Relaxed structures: Co2GeSi

Shear strain was applied to Co2GeSi between [010] and [100]. The strain is the decrease of the right angle between them, in hundredths of a radian. Only the atoms relaxed in the strained cells.

Co2GeSi (P21), +1.8% shear strain between [010] and [100], relaxed in PBE (Quantum ESPRESSO):
8
Lattice="0.0004 0.0493 4.5429 -4.5291 -0.0408 0 -0.0407 -4.527 0.0001" pbc="T T T"
Ge -3.845 -3.02 0.424
Co -1.656 -3.924 0.531
Co -0.64 -1.589 1.804
Si -2.992 -0.713 1.875
Si -0.755 -3.796 2.664
Co -2.921 -2.915 2.744
Co -3.9 -0.609 4.015
Ge -1.568 -1.509 4.115

Co2GeSi (P21), +3.6% shear strain between [010] and [100], relaxed in PBE (Quantum ESPRESSO):
8
Lattice="0.0009 0.0493 4.5429 -4.5291 -0.0815 0 -0.0815 -4.527 0.0001" pbc="T T T"
Ge -3.871 -3.057 0.422
Co -1.686 -3.94 0.532
Co -0.652 -1.591 1.807
Si -2.998 -0.739 1.873
Si -0.789 -3.8 2.662
Co -2.95 -2.939 2.746
Co -3.91 -0.648 4.017
Ge -1.583 -1.523 4.113

Co2GeSi (P21), +5.4% shear strain between [010] and [100], relaxed in PBE (Quantum ESPRESSO):
8
Lattice="0.0013 0.0493 4.5429 -4.5291 -0.1223 0 -0.1222 -4.527 0.0001" pbc="T T T"
Ge -3.898 -3.094 0.42
Co -1.715 -3.954 0.534
Co -0.665 -1.592 1.81
Si -3.004 -0.766 1.87
Si -0.822 -3.804 2.66
Co -2.979 -2.964 2.749
Co -3.919 -0.688 4.019
Ge -1.597 -1.537 4.111
